Relaxed structures: HfTaSnS6

Hydrostatic pressure was applied to HfTaSnS6. The atoms and the lattice relaxed at each pressure.

HfTaSnS6 (P3m1), at 1 GPa, relaxed in PBE+D3(BJ) (VASP):
{"group": "P3m1", "cell": {"a": 3.517, "c": 17.026}, "sites": [["Hf", "1a", 0, 0, 0.9975], ["S", "1b", "1/3", "2/3", 0.0848], ["S", "1b", "1/3", "2/3", 0.4252], ["S", "1b", "1/3", "2/3", 0.7526], ["S", "1c", "2/3", "1/3", 0.246], ["S", "1c", "2/3", "1/3", 0.5815], ["S", "1c", "2/3", "1/3", 0.91], ["Sn", "1a", 0, 0, 0.3354], ["Ta", "1a", 0, 0, 0.667]]}

HfTaSnS6 (P3m1), at 2 GPa, relaxed in PBE+D3(BJ) (VASP):
{"group": "P3m1", "cell": {"a": 3.504, "c": 16.804}, "sites": [["Hf", "1a", 0, 0, 0.9977], ["S", "1b", "1/3", "2/3", 0.0863], ["S", "1b", "1/3", "2/3", 0.4263], ["S", "1b", "1/3", "2/3", 0.7537], ["S", "1c", "2/3", "1/3", 0.2447], ["S", "1c", "2/3", "1/3", 0.5801], ["S", "1c", "2/3", "1/3", 0.9088], ["Sn", "1a", 0, 0, 0.3354], ["Ta", "1a", 0, 0, 0.6669]]}

HfTaSnS6 (P3m1), at 3 GPa, relaxed in PBE+D3(BJ) (VASP):
{"group": "P3m1", "cell": {"a": 3.491, "c": 16.625}, "sites": [["Hf", "1a", 0, 0, 0.9978], ["S", "1b", "1/3", "2/3", 0.0875], ["S", "1b", "1/3", "2/3", 0.4273], ["S", "1b", "1/3", "2/3", 0.7547], ["S", "1c", "2/3", "1/3", 0.2437], ["S", "1c", "2/3", "1/3", 0.5789], ["S", "1c", "2/3", "1/3", 0.9079], ["Sn", "1a", 0, 0, 0.3354], ["Ta", "1a", 0, 0, 0.6668]]}

HfTaSnS6 (P3m1), at 4 GPa, relaxed in PBE+D3(BJ) (VASP):
{"group": "P3m1", "cell": {"a": 3.479, "c": 16.477}, "sites": [["Hf", "1a", 0, 0, 0.9979], ["S", "1b", "1/3", "2/3", 0.0885], ["S", "1b", "1/3", "2/3", 0.4282], ["S", "1b", "1/3", "2/3", 0.7555], ["S", "1c", "2/3", "1/3", 0.2429], ["S", "1c", "2/3", "1/3", 0.5779], ["S", "1c", "2/3", "1/3", 0.907], ["Sn", "1a", 0, 0, 0.3353], ["Ta", "1a", 0, 0, 0.6668]]}
